Relaxed structures: NiCo2S4

Biaxial strain was applied to NiCo2S4 in the (001) plane. Positive strain is tensile. The atoms and the rest of the lattice relaxed, so that the only stress is the imposed one.

NiCo2S4 (Fd-3m), -1% biaxial strain in the (001) plane, relaxed in r2SCAN (VASP):
{"group": "I4_1/amd", "origin": 2, "cell": {"a": 6.505, "c": 9.374}, "sites": [["Co", "8d", 0, 0, 0.5], ["Ni", "4a", 0, 0.25, 0.875], ["S", "16h", 0, 0.0156, 0.2609]]}

NiCo2S4 (Fd-3m), -1% biaxial strain in the (001) plane, relaxed in PBEsol (VASP):
{"group": "I4_1/amd", "origin": 2, "cell": {"a": 6.437, "c": 9.277}, "sites": [["Co", "8d", 0, 0, 0.5], ["Ni", "4a", 0, 0.25, 0.875], ["S", "16h", 0, 0.0158, 0.2611]]}

NiCo2S4 (Fd-3m), -2% biaxial strain in the (001) plane, relaxed in r2SCAN (VASP):
{"group": "I4_1/amd", "origin": 2, "cell": {"a": 6.44, "c": 9.456}, "sites": [["Co", "8d", 0, 0, 0.5], ["Ni", "4a", 0, 0.25, 0.875], ["S", "16h", 0, 0.0132, 0.2629]]}

NiCo2S4 (Fd-3m), -2% biaxial strain in the (001) plane, relaxed in PBEsol (VASP):
{"group": "I4_1/amd", "origin": 2, "cell": {"a": 6.372, "c": 9.36}, "sites": [["Co", "8d", 0, 0, 0.5], ["Ni", "4a", 0, 0.25, 0.875], ["S", "16h", 0, 0.0132, 0.2632]]}

NiCo2S4 (Fd-3m), -3% biaxial strain in the (001) plane, relaxed in r2SCAN (VASP):
{"group": "I4_1/amd", "origin": 2, "cell": {"a": 6.374, "c": 9.543}, "sites": [["Co", "8d", 0, 0, 0.5], ["Ni", "4a", 0, 0.25, 0.875], ["S", "16h", 0, 0.0107, 0.265]]}

NiCo2S4 (Fd-3m), -3% biaxial strain in the (001) plane, relaxed in PBEsol (VASP):
{"group": "I4_1/amd", "origin": 2, "cell": {"a": 6.307, "c": 9.448}, "sites": [["Co", "8d", 0, 0, 0.5], ["Ni", "4a", 0, 0.25, 0.875], ["S", "16h", 0, 0.0106, 0.2653]]}

NiCo2S4 (Fd-3m), -3% biaxial strain in the (001) plane, other dimensions held, relaxed in r2SCAN (VASP):
{"group": "I4_1/amd", "origin": 2, "cell": {"a": 6.374, "c": 9.293}, "sites": [["Co", "8d", 0, 0, 0.5], ["Ni", "4a", 0, 0.25, 0.875], ["S", "16h", 0, 0.0129, 0.2619]]}

NiCo2S4 (Fd-3m), -3% biaxial strain in the (001) plane, other dimensions held, relaxed in PBEsol (VASP):
{"group": "I4_1/amd", "origin": 2, "cell": {"a": 6.307, "c": 9.196}, "sites": [["Co", "8d", 0, 0, 0.5], ["Ni", "4a", 0, 0.25, 0.875], ["S", "16h", 0, 0.0131, 0.2621]]}
